Crystal record: Tb2Ni5Pb (Cmcm)

The starting structure is that of Ce2Zn5Sn (Cmcm), with Ce replaced by Tb, Zn replaced by Ni, and Sn replaced by Pb.

VASP relaxed the atoms and the lattice in PBE, with PBE PAW potentials (Ni_pv, Tb_3, Pb_d), a 520 eV cutoff, Gaussian smearing of 0.1 eV and 7×7×3 k-points along the computed cell's own vectors. The spins are collinear and spin–orbit coupling is left out, so no moment has an orbital part. An atom's moment is the part within a sphere round it, so the atoms' moments needn't add up to the cell's.

Computing times, on virtual CPUs of a shared server
Method | k-points | Work | Runs | Total CPU time
PBE (VASP) | 7×7×3 | 1 cell of 16 atoms, relaxed | 5 | 7.9 h
A total includes any relaxation, mostly from another method's geometry, and further runs for band edges, spin states, other properties or references, whose cells and meshes can differ.

A machine-learned potential finds that the relaxed structure, once disturbed, distorts and gains about 21 meV per atom or more. The 4f electrons of Tb are frozen in the core, as in Tb³⁺, so no computed moment includes theirs. By Hund's rules the free ion has 9 μB, from spin and orbit together, and a crystal's field can lower that. The PBE formation energy is against the pure elements, each relaxed by the same method, and has no fitted corrections. In a test on known compounds, such values lay typically 0.05 eV per atom from measured enthalpies, and over 0.18 in one case of ten. It doesn't show whether the crystal is stable against other compounds.

The crystal is orthorhombic (Cmcm). Its 16-atom cell in fractional coordinates:
a, b, c = 7.87, 7.87, 8.829 Å; α, β, γ = 90°, 90°, 149.8°
Ni 0.8293 0.1707 0.8816
Ni 0.1707 0.8293 0.1184
Ni 0.8293 0.1707 0.6184
Ni 0.1707 0.8293 0.3816
Ni 0.6716 0.3284 0.9849
Ni 0.3284 0.6716 0.0151
Ni 0.6716 0.3284 0.5151
Ni 0.3284 0.6716 0.4849
Ni 0.3939 0.6061 0.75
Ni 0.6061 0.3939 0.25
Tb 0.2173 0.7827 0.75
Tb 0.7827 0.2173 0.25
Tb 0 0 0
Tb 0 0 0.5
Pb 0.5629 0.437 0.75
Pb 0.437 0.5629 0.25

Spin moments in μB, without the 4f electrons of Tb, in the same order of atoms:
PBE: 0.00 0.00 0.00 0.00 0.00 0.00 0.00 0.00 0.00 0.00 0.00 0.00 0.00 0.00 0.00 0.00

Property | Method and value
Net spin moment of the 16-atom cell, without the 4f electrons of Tb | PBE gives 0.01 μB
Formation energy | PBE gives −0.232 eV/atom
Volume | PBE gives 17.19 Å³ per atom

In PBE the state given has no atom with a moment of 0.1 μB or more, and no gap or one of under 0.1 eV. Its spins started with sizes of 1.5 μB on Ni. The crystal was first relaxed from a start with parallel spins, and two other patterns of signs were then tried at that geometry. Both ended with much the same moments as the first. An order that wasn't tried may lie lower. The relaxation kept the symmetry of the atoms and their starting spins. Any distortions of under 0.02 Å were then averaged out.